Relaxed structures: Ba2La2Cu2Se3S3

Biaxial strain was applied to Ba2La2Cu2Se3S3 in the (001) plane. Positive strain is tensile. Indices refer to the conventional cell of the ordered crystal (Pm). The atoms and the rest of the lattice relaxed, so that the only stress is the imposed one.

Ba2La2Cu2Se3S3 (Pm), relaxed in HSE06 (VASP):
{"group": "Pm", "cell": {"a": 8.97, "b": 4.202, "c": 9.093, "beta": 102.52}, "sites": [["Ba", "1a", 0.1736, 0, 0.2287], ["Ba", "1b", 0.8194, 0.5, 0.7602], ["Cu", "1a", 0.0792, 0, 0.5937], ["Cu", "1b", 0.9143, 0.5, 0.4132], ["La", "1a", 0.6682, 0, 0.1758], ["La", "1b", 0.333, 0.5, 0.8284], ["S", "1a", 0.1156, 0, 0.8565], ["S", "1a", 0.5645, 0, 0.8441], ["S", "1a", 0.8115, 0, 0.4891], ["Se", "1b", 0.1995, 0.5, 0.5062], ["Se", "1b", 0.4325, 0.5, 0.1709], ["Se", "1b", 0.8887, 0.5, 0.1333]]}

Ba2La2Cu2Se3S3 (Pm), relaxed in PBEsol (VASP):
{"group": "Pm", "cell": {"a": 8.89, "b": 4.132, "c": 8.945, "beta": 102.34}, "sites": [["Ba", "1a", 0.1716, 0, 0.2265], ["Ba", "1b", 0.8203, 0.5, 0.7607], ["Cu", "1a", 0.0799, 0, 0.5949], ["Cu", "1b", 0.914, 0.5, 0.4123], ["La", "1a", 0.668, 0, 0.1768], ["La", "1b", 0.333, 0.5, 0.8286], ["S", "1a", 0.1132, 0, 0.8561], ["S", "1a", 0.5655, 0, 0.8431], ["S", "1a", 0.8156, 0, 0.4906], ["Se", "1b", 0.1982, 0.5, 0.5044], ["Se", "1b", 0.4313, 0.5, 0.173], ["Se", "1b", 0.8895, 0.5, 0.133]]}

Ba2La2Cu2Se3S3 (Pm), relaxed in r2SCAN (VASP):
{"group": "Pm", "cell": {"a": 9.007, "b": 4.197, "c": 9.084, "beta": 102.6}, "sites": [["Ba", "1a", 0.1739, 0, 0.2285], ["Ba", "1b", 0.8186, 0.5, 0.7596], ["Cu", "1a", 0.0782, 0, 0.5953], ["Cu", "1b", 0.9149, 0.5, 0.4124], ["La", "1a", 0.6687, 0, 0.1759], ["La", "1b", 0.3326, 0.5, 0.8286], ["S", "1a", 0.114, 0, 0.8552], ["S", "1a", 0.5643, 0, 0.8425], ["S", "1a", 0.8155, 0, 0.4885], ["Se", "1b", 0.1968, 0.5, 0.5068], ["Se", "1b", 0.4331, 0.5, 0.1724], ["Se", "1b", 0.8895, 0.5, 0.1343]]}

Ba2La2Cu2Se3S3 (Pm), +1.5% biaxial strain in the (001) plane, relaxed in HSE06 (VASP):
{"group": "Pm", "cell": {"a": 9.012, "b": 4.266, "c": 9.108, "beta": 102.76}, "sites": [["Ba", "1a", 0.2398, 0, 0.1802], ["Ba", "1b", 0.7741, 0.5, 0.8276], ["Cu", "1a", 0.5862, 0, 0.0851], ["Cu", "1b", 0.4066, 0.5, 0.9211], ["La", "1a", 0.1711, 0, 0.666], ["La", "1b", 0.8249, 0.5, 0.3329], ["S", "1b", 0.1418, 0.5, 0.8793], ["S", "1b", 0.158, 0.5, 0.4385], ["S", "1b", 0.5093, 0.5, 0.1854], ["Se", "1a", 0.4956, 0, 0.8046], ["Se", "1a", 0.8254, 0, 0.5645], ["Se", "1a", 0.8673, 0, 0.1149]]}

Ba2La2Cu2Se3S3 (Pm), +1.5% biaxial strain in the (001) plane, relaxed in PBEsol (VASP):
{"group": "Pm", "cell": {"a": 8.872, "b": 4.194, "c": 9.023, "beta": 102.59}, "sites": [["Ba", "1a", 0.239, 0, 0.1789], ["Ba", "1b", 0.776, 0.5, 0.8292], ["Cu", "1a", 0.5867, 0, 0.0858], ["Cu", "1b", 0.4058, 0.5, 0.9206], ["La", "1a", 0.1711, 0, 0.666], ["La", "1b", 0.8239, 0.5, 0.3329], ["S", "1b", 0.1427, 0.5, 0.882], ["S", "1b", 0.159, 0.5, 0.4374], ["S", "1b", 0.5079, 0.5, 0.1817], ["Se", "1a", 0.4974, 0, 0.806], ["Se", "1a", 0.8234, 0, 0.5658], ["Se", "1a", 0.867, 0, 0.1136]]}

Ba2La2Cu2Se3S3 (Pm), +1.5% biaxial strain in the (001) plane, relaxed in r2SCAN (VASP):
{"group": "Pm", "cell": {"a": 9.004, "b": 4.26, "c": 9.142, "beta": 102.82}, "sites": [["Ba", "1a", 0.2402, 0, 0.1809], ["Ba", "1b", 0.774, 0.5, 0.8271], ["Cu", "1a", 0.5868, 0, 0.0838], ["Cu", "1b", 0.4053, 0.5, 0.9232], ["La", "1a", 0.1711, 0, 0.6664], ["La", "1b", 0.8247, 0.5, 0.3322], ["S", "1b", 0.1434, 0.5, 0.8812], ["S", "1b", 0.1596, 0.5, 0.4384], ["S", "1b", 0.51, 0.5, 0.1818], ["Se", "1a", 0.4949, 0, 0.807], ["Se", "1a", 0.824, 0, 0.5641], ["Se", "1a", 0.8661, 0, 0.1138]]}

Ba2La2Cu2Se3S3 (Pm), +3% biaxial strain in the (001) plane, relaxed in HSE06 (VASP):
{"group": "Pm", "cell": {"a": 8.932, "b": 4.329, "c": 9.242, "beta": 103.01}, "sites": [["Ba", "1a", 0.2411, 0, 0.1822], ["Ba", "1b", 0.7753, 0.5, 0.8275], ["Cu", "1a", 0.5864, 0, 0.0843], ["Cu", "1b", 0.406, 0.5, 0.9219], ["La", "1a", 0.1701, 0, 0.6654], ["La", "1b", 0.8259, 0.5, 0.3334], ["S", "1b", 0.1396, 0.5, 0.8737], ["S", "1b", 0.1602, 0.5, 0.4414], ["S", "1b", 0.5078, 0.5, 0.1822], ["Se", "1a", 0.4969, 0, 0.8088], ["Se", "1a", 0.8218, 0, 0.5609], ["Se", "1a", 0.8687, 0, 0.1182]]}

Ba2La2Cu2Se3S3 (Pm), +3% biaxial strain in the (001) plane, relaxed in PBEsol (VASP):
{"group": "Pm", "cell": {"a": 8.804, "b": 4.256, "c": 9.157, "beta": 102.81}, "sites": [["Ba", "1a", 0.2396, 0, 0.1787], ["Ba", "1b", 0.7774, 0.5, 0.8299], ["Cu", "1a", 0.5863, 0, 0.0855], ["Cu", "1b", 0.406, 0.5, 0.9212], ["La", "1a", 0.1707, 0, 0.665], ["La", "1b", 0.8244, 0.5, 0.3338], ["S", "1b", 0.1414, 0.5, 0.8768], ["S", "1b", 0.1608, 0.5, 0.4402], ["S", "1b", 0.5065, 0.5, 0.1787], ["Se", "1a", 0.4989, 0, 0.8102], ["Se", "1a", 0.8205, 0, 0.5631], ["Se", "1a", 0.8676, 0, 0.117]]}

Ba2La2Cu2Se3S3 (Pm), +3% biaxial strain in the (001) plane, relaxed in r2SCAN (VASP):
{"group": "Pm", "cell": {"a": 8.93, "b": 4.323, "c": 9.277, "beta": 103.07}, "sites": [["Ba", "1a", 0.2412, 0, 0.1817], ["Ba", "1b", 0.7752, 0.5, 0.8274], ["Cu", "1a", 0.5867, 0, 0.0834], ["Cu", "1b", 0.405, 0.5, 0.9236], ["La", "1a", 0.1704, 0, 0.6657], ["La", "1b", 0.8255, 0.5, 0.333], ["S", "1b", 0.1416, 0.5, 0.8761], ["S", "1b", 0.1615, 0.5, 0.4414], ["S", "1b", 0.5086, 0.5, 0.1787], ["Se", "1a", 0.4963, 0, 0.811], ["Se", "1a", 0.8207, 0, 0.561], ["Se", "1a", 0.8672, 0, 0.1172]]}

Ba2La2Cu2Se3S3 (Pm), +4.5% biaxial strain in the (001) plane, relaxed in HSE06 (VASP):
{"group": "Pm", "cell": {"a": 8.861, "b": 4.392, "c": 9.377, "beta": 103.24}, "sites": [["Ba", "1a", 0.2437, 0, 0.1873], ["Ba", "1b", 0.7754, 0.5, 0.8269], ["Cu", "1a", 0.5867, 0, 0.083], ["Cu", "1b", 0.4051, 0.5, 0.9234], ["La", "1a", 0.169, 0, 0.6649], ["La", "1b", 0.8269, 0.5, 0.3337], ["S", "1b", 0.1372, 0.5, 0.8666], ["S", "1b", 0.1624, 0.5, 0.4438], ["S", "1b", 0.5064, 0.5, 0.1796], ["Se", "1a", 0.4981, 0, 0.8123], ["Se", "1a", 0.8186, 0, 0.5569], ["Se", "1a", 0.8705, 0, 0.1216]]}

Ba2La2Cu2Se3S3 (Pm), +4.5% biaxial strain in the (001) plane, relaxed in PBEsol (VASP):
{"group": "Pm", "cell": {"a": 8.737, "b": 4.318, "c": 9.29, "beta": 103.07}, "sites": [["Ba", "1a", 0.2413, 0, 0.1809], ["Ba", "1b", 0.7776, 0.5, 0.8296], ["Cu", "1a", 0.5861, 0, 0.0846], ["Cu", "1b", 0.4058, 0.5, 0.9224], ["La", "1a", 0.17, 0, 0.6643], ["La", "1b", 0.8253, 0.5, 0.3342], ["S", "1b", 0.1396, 0.5, 0.871], ["S", "1b", 0.1628, 0.5, 0.4432], ["S", "1b", 0.5054, 0.5, 0.1759], ["Se", "1a", 0.5, 0, 0.8141], ["Se", "1a", 0.8174, 0, 0.5596], ["Se", "1a", 0.8688, 0, 0.1202]]}

Ba2La2Cu2Se3S3 (Pm), +4.5% biaxial strain in the (001) plane, relaxed in r2SCAN (VASP):
{"group": "Pm", "cell": {"a": 8.857, "b": 4.386, "c": 9.412, "beta": 103.32}, "sites": [["Ba", "1a", 0.2434, 0, 0.1851], ["Ba", "1b", 0.7753, 0.5, 0.8269], ["Cu", "1a", 0.5867, 0, 0.0821], ["Cu", "1b", 0.4044, 0.5, 0.9257], ["La", "1a", 0.1696, 0, 0.665], ["La", "1b", 0.8265, 0.5, 0.3333], ["S", "1b", 0.1394, 0.5, 0.8697], ["S", "1b", 0.1637, 0.5, 0.4439], ["S", "1b", 0.5074, 0.5, 0.1762], ["Se", "1a", 0.4975, 0, 0.8146], ["Se", "1a", 0.8175, 0, 0.5572], ["Se", "1a", 0.8687, 0, 0.1204]]}

Ba2La2Cu2Se3S3 (Pm), +4.5% biaxial strain in the (001) plane, other dimensions held, relaxed in HSE06 (VASP):
{"group": "Pm", "cell": {"a": 9.113, "b": 4.392, "c": 9.377, "beta": 103.06}, "sites": [["Ba", "1a", 0.2413, 0, 0.1756], ["Ba", "1b", 0.7736, 0.5, 0.8281], ["Cu", "1a", 0.5877, 0, 0.0835], ["Cu", "1b", 0.405, 0.5, 0.9244], ["La", "1a", 0.1704, 0, 0.6647], ["La", "1b", 0.8268, 0.5, 0.3341], ["S", "1b", 0.1415, 0.5, 0.8717], ["S", "1b", 0.155, 0.5, 0.4432], ["S", "1b", 0.5101, 0.5, 0.1811], ["Se", "1a", 0.4945, 0, 0.8117], ["Se", "1a", 0.827, 0, 0.5615], ["Se", "1a", 0.8672, 0, 0.1204]]}

Ba2La2Cu2Se3S3 (Pm), +4.5% biaxial strain in the (001) plane, other dimensions held, relaxed in PBEsol (VASP):
{"group": "Pm", "cell": {"a": 8.964, "b": 4.318, "c": 9.29, "beta": 102.88}, "sites": [["Ba", "1a", 0.2396, 0, 0.1724], ["Ba", "1b", 0.776, 0.5, 0.8304], ["Cu", "1a", 0.5875, 0, 0.0851], ["Cu", "1b", 0.4047, 0.5, 0.9237], ["La", "1a", 0.1713, 0, 0.6643], ["La", "1b", 0.8252, 0.5, 0.3342], ["S", "1b", 0.143, 0.5, 0.8746], ["S", "1b", 0.1561, 0.5, 0.442], ["S", "1b", 0.5086, 0.5, 0.1771], ["Se", "1a", 0.4967, 0, 0.8139], ["Se", "1a", 0.8254, 0, 0.5634], ["Se", "1a", 0.8661, 0, 0.1189]]}

Ba2La2Cu2Se3S3 (Pm), +4.5% biaxial strain in the (001) plane, other dimensions held, relaxed in r2SCAN (VASP):
{"group": "Pm", "cell": {"a": 9.104, "b": 4.386, "c": 9.412, "beta": 103.15}, "sites": [["Ba", "1a", 0.2413, 0, 0.1759], ["Ba", "1b", 0.7734, 0.5, 0.8278], ["Cu", "1a", 0.5888, 0, 0.0832], ["Cu", "1b", 0.4028, 0.5, 0.9266], ["La", "1a", 0.171, 0, 0.6649], ["La", "1b", 0.8263, 0.5, 0.3333], ["S", "1b", 0.143, 0.5, 0.8737], ["S", "1b", 0.1569, 0.5, 0.4424], ["S", "1b", 0.5108, 0.5, 0.1773], ["Se", "1a", 0.494, 0, 0.8146], ["Se", "1a", 0.8258, 0, 0.5613], ["Se", "1a", 0.8658, 0, 0.119]]}
